Relaxed structures: CaZnGa3

In CaZnGa3, every Zn atom was replaced by Li, Ag or Cd. Each began in the structure of CaZnGa3, and the atoms and the lattice relaxed within its symmetry.

CaZnGa3 (I-4m2), relaxed in PBEsol (our DFT code):
{"group": "I-4m2", "cell": {"a": 4.15, "c": 10.873}, "sites": [["Ca", "2a", 0, 0, 0], ["Ga", "2d", 0, 0.5, 0.75], ["Ga", "4e", 0, 0, 0.3876], ["Zn", "2c", 0, 0.5, 0.25]]}

CaZnGa3 (I-4m2), relaxed in LDA (GPAW):
{"group": "I-4m2", "cell": {"a": 4.104, "c": 10.787}, "sites": [["Ca", "2a", 0, 0, 0], ["Ga", "2d", 0, 0.5, 0.75], ["Ga", "4e", 0, 0, 0.3875], ["Zn", "2c", 0, 0.5, 0.25]]}

CaZnGa3 (I-4m2), relaxed in r2SCAN+SOC (our DFT code):
{"group": "I-4m2", "cell": {"a": 4.18, "c": 10.903}, "sites": [["Ca", "2a", 0, 0, 0], ["Ga", "2d", 0, 0.5, 0.75], ["Ga", "4e", 0, 0, 0.3872], ["Zn", "2c", 0, 0.5, 0.25]]}

CaZnGa3 (I-4m2), relaxed in OFR2 (VASP):
{"group": "I-4m2", "cell": {"a": 4.145, "c": 10.823}, "sites": [["Ca", "2a", 0, 0, 0], ["Ga", "2d", 0, 0.5, 0.75], ["Ga", "4e", 0, 0, 0.3873], ["Zn", "2c", 0, 0.5, 0.25]]}

CaZnGa3 (I-4m2), relaxed in HSE06 (our DFT code):
{"group": "I-4m2", "cell": {"a": 4.212, "c": 11.029}, "sites": [["Ca", "2a", 0, 0, 0], ["Ga", "2d", 0, 0.5, 0.75], ["Ga", "4e", 0, 0, 0.3877], ["Zn", "2c", 0, 0.5, 0.25]]}

CaLiGa3 (I-4m2), relaxed in PBEsol (our DFT code):
{"group": "I-4m2", "cell": {"a": 4.168, "c": 10.937}, "sites": [["Ca", "2a", 0, 0, 0], ["Ga", "2d", 0, 0.5, 0.75], ["Ga", "4e", 0, 0, 0.3871], ["Li", "2c", 0, 0.5, 0.25]]}

CaLiGa3 (I-4m2), relaxed in LDA (GPAW):
{"group": "I-4m2", "cell": {"a": 4.119, "c": 10.881}, "sites": [["Ca", "2a", 0, 0, 0], ["Ga", "2d", 0, 0.5, 0.75], ["Ga", "4e", 0, 0, 0.3873], ["Li", "2c", 0, 0.5, 0.25]]}

CaLiGa3 (I-4m2), relaxed in r2SCAN+SOC (our DFT code):
{"group": "I-4m2", "cell": {"a": 4.203, "c": 10.961}, "sites": [["Ca", "2a", 0, 0, 0], ["Ga", "2d", 0, 0.5, 0.75], ["Ga", "4e", 0, 0, 0.3869], ["Li", "2c", 0, 0.5, 0.25]]}

CaLiGa3 (I-4m2), relaxed in OFR2 (VASP):
{"group": "I-4m2", "cell": {"a": 4.154, "c": 10.904}, "sites": [["Ca", "2a", 0, 0, 0], ["Ga", "2d", 0, 0.5, 0.75], ["Ga", "4e", 0, 0, 0.3873], ["Li", "2c", 0, 0.5, 0.25]]}

CaLiGa3 (I-4m2), relaxed in HSE06 (our DFT code):
{"group": "I-4m2", "cell": {"a": 4.214, "c": 11.114}, "sites": [["Ca", "2a", 0, 0, 0], ["Ga", "2d", 0, 0.5, 0.75], ["Ga", "4e", 0, 0, 0.3872], ["Li", "2c", 0, 0.5, 0.25]]}

CaAgGa3 (I-4m2), relaxed in PBEsol (our DFT code):
{"group": "I-4m2", "cell": {"a": 4.219, "c": 10.927}, "sites": [["Ag", "2c", 0, 0.5, 0.25], ["Ca", "2a", 0, 0, 0], ["Ga", "2d", 0, 0.5, 0.75], ["Ga", "4e", 0, 0, 0.388]]}

CaAgGa3 (I-4m2), relaxed in LDA (GPAW):
{"group": "I-4m2", "cell": {"a": 4.163, "c": 10.856}, "sites": [["Ag", "2c", 0, 0.5, 0.25], ["Ca", "2a", 0, 0, 0], ["Ga", "2d", 0, 0.5, 0.75], ["Ga", "4e", 0, 0, 0.3881]]}

CaAgGa3 (I-4m2), relaxed in r2SCAN+SOC (our DFT code):
{"group": "I-4m2", "cell": {"a": 4.257, "c": 10.953}, "sites": [["Ag", "2c", 0, 0.5, 0.25], ["Ca", "2a", 0, 0, 0], ["Ga", "2d", 0, 0.5, 0.75], ["Ga", "4e", 0, 0, 0.3877]]}

CaAgGa3 (I-4m2), relaxed in OFR2 (VASP):
{"group": "I-4m2", "cell": {"a": 4.213, "c": 10.895}, "sites": [["Ag", "2c", 0, 0.5, 0.25], ["Ca", "2a", 0, 0, 0], ["Ga", "2d", 0, 0.5, 0.75], ["Ga", "4e", 0, 0, 0.388]]}

CaAgGa3 (I-4m2), relaxed in HSE06 (our DFT code):
{"group": "I-4m2", "cell": {"a": 4.248, "c": 11.208}, "sites": [["Ag", "2c", 0, 0.5, 0.25], ["Ca", "2a", 0, 0, 0], ["Ga", "2d", 0, 0.5, 0.75], ["Ga", "4e", 0, 0, 0.389]]}

CaCdGa3 (I-4m2), relaxed in PBEsol (our DFT code):
{"group": "I-4m2", "cell": {"a": 4.285, "c": 11.157}, "sites": [["Ca", "2a", 0, 0, 0], ["Cd", "2c", 0, 0.5, 0.25], ["Ga", "2d", 0, 0.5, 0.75], ["Ga", "4e", 0, 0, 0.3912]]}

CaCdGa3 (I-4m2), relaxed in LDA (GPAW):
{"group": "I-4m2", "cell": {"a": 4.229, "c": 11.036}, "sites": [["Ca", "2a", 0, 0, 0], ["Cd", "2c", 0, 0.5, 0.25], ["Ga", "2d", 0, 0.5, 0.75], ["Ga", "4e", 0, 0, 0.3909]]}

CaCdGa3 (I-4m2), relaxed in r2SCAN+SOC (our DFT code):
{"group": "I-4m2", "cell": {"a": 4.318, "c": 11.203}, "sites": [["Ca", "2a", 0, 0, 0], ["Cd", "2c", 0, 0.5, 0.25], ["Ga", "2d", 0, 0.5, 0.75], ["Ga", "4e", 0, 0, 0.3911]]}

CaCdGa3 (I-4m2), relaxed in OFR2 (VASP):
{"group": "I-4m2", "cell": {"a": 4.277, "c": 11.118}, "sites": [["Ca", "2a", 0, 0, 0], ["Cd", "2c", 0, 0.5, 0.25], ["Ga", "2d", 0, 0.5, 0.75], ["Ga", "4e", 0, 0, 0.3913]]}

CaCdGa3 (I-4m2), relaxed in HSE06 (our DFT code):
{"group": "I-4m2", "cell": {"a": 4.344, "c": 11.297}, "sites": [["Ca", "2a", 0, 0, 0], ["Cd", "2c", 0, 0.5, 0.25], ["Ga", "2d", 0, 0.5, 0.75], ["Ga", "4e", 0, 0, 0.3912]]}

CaLiGa3 (I-4m2), held on the lattice of CaZnGa3, relaxed in r2SCAN (our DFT code):
{"group": "I-4m2", "cell": {"a": 4.181, "c": 10.904}, "sites": [["Ca", "2a", 0, 0, 0], ["Ga", "2d", 0, 0.5, 0.75], ["Ga", "4e", 0, 0, 0.3868], ["Li", "2c", 0, 0.5, 0.25]]}

CaLiGa3 (I-4m2), held on the lattice of CaZnGa3, relaxed in PBEsol (our DFT code):
{"group": "I-4m2", "cell": {"a": 4.15, "c": 10.874}, "sites": [["Ca", "2a", 0, 0, 0], ["Ga", "2d", 0, 0.5, 0.75], ["Ga", "4e", 0, 0, 0.387], ["Li", "2c", 0, 0.5, 0.25]]}

CaLiGa3 (I-4m2), held on the lattice of CaZnGa3, relaxed in LDA (GPAW):
{"group": "I-4m2", "cell": {"a": 4.104, "c": 10.787}, "sites": [["Ca", "2a", 0, 0, 0], ["Ga", "2d", 0, 0.5, 0.75], ["Ga", "4e", 0, 0, 0.387], ["Li", "2c", 0, 0.5, 0.25]]}

CaLiGa3 (I-4m2), held on the lattice of CaZnGa3, relaxed in r2SCAN+SOC (our DFT code):
{"group": "I-4m2", "cell": {"a": 4.18, "c": 10.903}, "sites": [["Ca", "2a", 0, 0, 0], ["Ga", "2d", 0, 0.5, 0.75], ["Ga", "4e", 0, 0, 0.3868], ["Li", "2c", 0, 0.5, 0.25]]}

CaLiGa3 (I-4m2), held on the lattice of CaZnGa3, relaxed in OFR2 (VASP):
{"group": "I-4m2", "cell": {"a": 4.145, "c": 10.823}, "sites": [["Ca", "2a", 0, 0, 0], ["Ga", "2d", 0, 0.5, 0.75], ["Ga", "4e", 0, 0, 0.387], ["Li", "2c", 0, 0.5, 0.25]]}

CaLiGa3 (I-4m2), held on the lattice of CaZnGa3, relaxed in HSE06 (our DFT code):
{"group": "I-4m2", "cell": {"a": 4.213, "c": 11.025}, "sites": [["Ca", "2a", 0, 0, 0], ["Ga", "2d", 0, 0.5, 0.75], ["Ga", "4e", 0, 0, 0.3869], ["Li", "2c", 0, 0.5, 0.25]]}
